Relaxed structures: AuPSe4

In AuPSe4, one P atom in 6 was replaced by Ge or As. All runs used one cell of 36 atoms, in which the atoms and the lattice relaxed.

Ge substituting for P in AuPSe4 (P-1), 1 in 6, relaxed in r2SCAN+D3(BJ):
36
Lattice="7.2048 7.0481 -0.0811 4.7991 -5.6581 7.6897 5.788 -1.6849 -8.3561" pbc="T T T"
Se 6.758 0.291 -7.182
Se 9.737 2.463 -6.815
Se 6.571 -2.796 -4.663
Au 9.452 2.697 -4.363
Se 10.972 0.743 -4.237
Se 5.016 0.727 -3.932
P 12.728 -2.515 -2.682
Ge 6.868 -2.515 -2.366
P 8.119 4.826 -2.275
Se 13.778 -0.652 -2.074
Se 8.089 -4.511 -2.037
Se 9.142 2.892 -1.913
Se 10.849 -2.208 -1.561
Se 7.896 -0.507 -1.642
Se 1.938 -0.399 -1.441
Se 4.91 -2.121 -1.115
Au 10.566 -7.335 -0.64
Au 11.847 -0.148 -0.601
Au 5.948 -0.098 -0.177
Se 12.839 1.908 0.363
Se 15.832 0.109 0.786
Se 6.907 1.969 0.835
Se 9.938 0.331 0.907
Se 8.615 -3.172 1.178
Se 3.98 0.39 1.277
Se 9.883 4.059 1.295
P 9.65 -5.099 1.564
P 11.007 2.174 1.579
P 5.014 2.236 1.932
Se 12.76 -0.984 3.217
Se 6.723 -1.06 3.494
Au 8.287 -2.979 3.629
Se 11.362 2.307 3.741
Au 9.664 4.135 3.767
Se 8.006 -2.736 6.081
Se 11.002 -0.558 6.462

Ge substituting for P in AuPSe4 (P-1), 1 in 6, relaxed in rVV10:
36
Lattice="7.1252 6.9797 -0.224 4.6815 -5.6937 7.6458 5.9558 -1.7381 -8.5329" pbc="T T T"
Au 13.052 5.247 -8.71
Se 6.996 0.251 -7.303
Se 9.863 2.454 -7.098
Se 6.568 -2.951 -4.912
Au 9.45 2.604 -4.595
Se 11.124 0.703 -4.455
Se 5.228 0.755 -3.988
P 12.689 -2.662 -2.987
Ge 6.813 -2.649 -2.562
P 7.992 4.695 -2.469
Se 13.781 -0.748 -2.393
Se 8.113 -4.663 -2.18
Se 9.02 2.711 -2.098
Se 10.773 -2.329 -1.837
Se 7.906 -0.611 -1.818
Se 1.963 -0.447 -1.461
Se 4.81 -2.206 -1.284
Au 11.836 -0.241 -0.848
Au 5.926 -0.158 -0.314
Se 12.917 1.818 0.176
Se 15.786 -0.028 0.526
Se 9.897 0.268 0.702
Se 6.947 1.943 0.731
Se 8.701 -3.153 0.997
Se 9.888 4.053 1.09
Se 3.935 0.367 1.192
P 9.739 -5.124 1.425
P 11.034 2.126 1.396
P 5.016 2.252 1.848
Se 12.504 -1.143 2.938
Se 6.532 -1.159 3.323
Au 8.24 -3.029 3.492
Se 11.385 2.246 3.598
Au 9.551 4.028 3.609
Se 7.818 -2.865 5.99
Se 10.716 -0.663 6.235

Ge substituting for P in AuPSe4 (P-1), 1 in 6, relaxed in HSE06+D3(BJ):
36
Lattice="6.9401 6.7963 -0.1894 4.6474 -5.6023 7.4366 5.7882 -1.7124 -8.2277" pbc="T T T"
Au 5.765 -1.707 -8.183
Se 6.789 0.245 -7.068
Se 9.622 2.354 -6.824
Se 6.463 -2.898 -4.727
Au 9.223 2.522 -4.397
Se 10.841 0.675 -4.23
Se 5.077 0.755 -3.842
P 12.414 -2.667 -2.817
Ge 6.679 -2.606 -2.431
P 7.804 4.565 -2.348
Se 13.47 -0.804 -2.248
Se 7.908 -4.577 -2.049
Se 8.809 2.641 -1.974
Se 10.541 -2.326 -1.719
Se 7.728 -0.618 -1.721
Se 1.908 -0.427 -1.426
Se 4.72 -2.146 -1.233
Au 11.573 -0.301 -0.758
Au 5.801 -0.169 -0.261
Se 12.61 1.706 0.221
Se 15.453 -0.099 0.595
Se 9.681 0.204 0.735
Se 6.797 1.862 0.759
Se 8.511 -3.144 0.997
Se 9.686 3.905 1.095
Se 3.863 0.336 1.198
P 9.545 -5.049 1.419
P 10.779 2.017 1.401
P 4.908 2.176 1.823
Se 12.292 -1.19 2.904
Se 6.417 -1.206 3.244
Au 8.088 -3.008 3.421
Au 9.342 3.887 3.539
Se 11.088 2.126 3.56
Se 7.696 -2.837 5.849
Se 10.548 -0.727 6.129

As substituting for P in AuPSe4 (P-1), 1 in 6, relaxed in r2SCAN+D3(BJ):
36
Lattice="7.2688 7.1299 -0.6312 4.5116 -5.9885 7.6312 6.1905 -1.3869 -8.4604" pbc="T T T"
Au 6.19 -1.383 -8.441
Se 7.205 0.63 -7.38
Se 10.26 2.824 -7.204
P 11.295 0.908 -6.789
Se 6.741 -2.698 -4.929
Au 9.709 2.858 -4.785
Se 11.425 1.076 -4.597
Se 5.456 1.134 -4.124
P 12.842 -2.524 -3.124
P 8.143 4.804 -2.761
As 6.85 -2.465 -2.621
Se 13.929 -0.71 -2.438
Se 9.163 2.877 -2.367
Se 7.965 -4.484 -2.233
Se 10.95 -2.183 -2.047
Se 7.972 -0.554 -1.854
Se 4.864 -2.028 -1.489
Se 1.961 -0.519 -1.409
Au 11.978 -0.167 -1.004
Au 5.977 -0.051 -0.462
Se 16.013 0.278 -0.005
Se 13.022 1.842 0.036
Se 10.03 0.384 0.435
Se 7.004 1.956 0.611
Se 10.12 4.105 0.757
Se 8.784 -3.113 0.906
Se 4.021 0.484 0.973
P 11.145 2.18 1.136
P 9.818 -5.03 1.317
Se 12.509 -1.339 2.678
Se 6.503 -1.315 3.145
Au 9.562 4.078 3.172
Au 8.233 -3.085 3.326
Se 11.324 2.329 3.325
Se 7.687 -3.053 5.746
Se 10.759 -0.856 5.942

As substituting for P in AuPSe4 (P-1), 1 in 6, relaxed in rVV10:
36
Lattice="7.1933 7.0828 -0.6415 4.4678 -5.9696 7.5584 6.2623 -1.513 -8.56" pbc="T T T"
Au 6.267 -1.511 -8.532
Se 7.342 0.526 -7.435
Se 10.296 2.745 -7.341
P 11.363 0.798 -6.893
Se 6.725 -2.832 -5.095
Au 9.686 2.751 -4.876
Se 11.479 0.967 -4.661
Se 5.549 1.071 -4.123
P 8.045 4.701 -2.829
As 6.81 -2.591 -2.732
Se 13.925 -0.832 -2.618
Se 9.084 2.734 -2.411
Se 7.98 -4.652 -2.316
Se 10.866 -2.32 -2.202
Se 7.994 -0.632 -1.943
Se 4.763 -2.088 -1.58
Se 1.996 -0.542 -1.457
Au 11.945 -0.268 -1.136
Au 5.957 -0.098 -0.52
Se 15.938 0.15 -0.133
Se 13.045 1.771 -0.066
Se 9.96 0.311 0.341
Se 7.04 1.938 0.588
Se 10.079 4.103 0.667
Se 8.813 -3.124 0.765
Se 3.972 0.46 0.966
P 11.13 2.142 1.057
P 9.87 -5.077 1.207
Se 12.368 -1.419 2.498
Se 6.395 -1.359 3.027
Au 9.471 4.026 3.13
Au 8.205 -3.128 3.233
Se 11.309 2.27 3.286
P 6.535 -1.177 5.258
Se 7.602 -3.124 5.699
Se 10.581 -0.901 5.822

As substituting for P in AuPSe4 (P-1), 1 in 6, relaxed in HSE06+D3(BJ):
36
Lattice="7.037 6.8901 -0.6037 4.438 -5.8514 7.3826 6.1032 -1.4695 -8.2827" pbc="T T T"
Au 6.101 -1.467 -8.259
Se 7.139 0.52 -7.211
Se 10.071 2.662 -7.084
P 11.105 0.764 -6.648
Se 6.6 -2.772 -4.91
Au 9.477 2.668 -4.693
Se 11.22 0.937 -4.468
Se 5.393 1.06 -3.976
P 7.875 4.566 -2.713
As 6.687 -2.534 -2.616
Se 13.641 -0.838 -2.475
Se 8.888 2.653 -2.303
Se 7.81 -4.526 -2.2
Se 10.668 -2.28 -2.066
Se 7.813 -0.632 -1.884
Se 4.71 -2.065 -1.504
Se 1.935 -0.531 -1.409
Au 11.715 -0.287 -1.037
Au 5.844 -0.114 -0.481
Se 15.647 0.099 -0.03
Se 12.779 1.699 -0.01
Se 9.79 0.275 0.406
Se 6.893 1.864 0.586
Se 9.891 3.967 0.694
Se 8.664 -3.072 0.798
Se 3.915 0.428 0.963
P 10.914 2.058 1.084
P 9.689 -4.975 1.229
Se 12.179 -1.44 2.489
Se 6.316 -1.357 2.972
Au 9.301 3.9 3.08
Au 8.071 -3.075 3.19
Se 11.088 2.204 3.262
P 6.449 -1.177 5.151
Se 7.48 -3.077 5.582
Se 10.428 -0.93 5.73
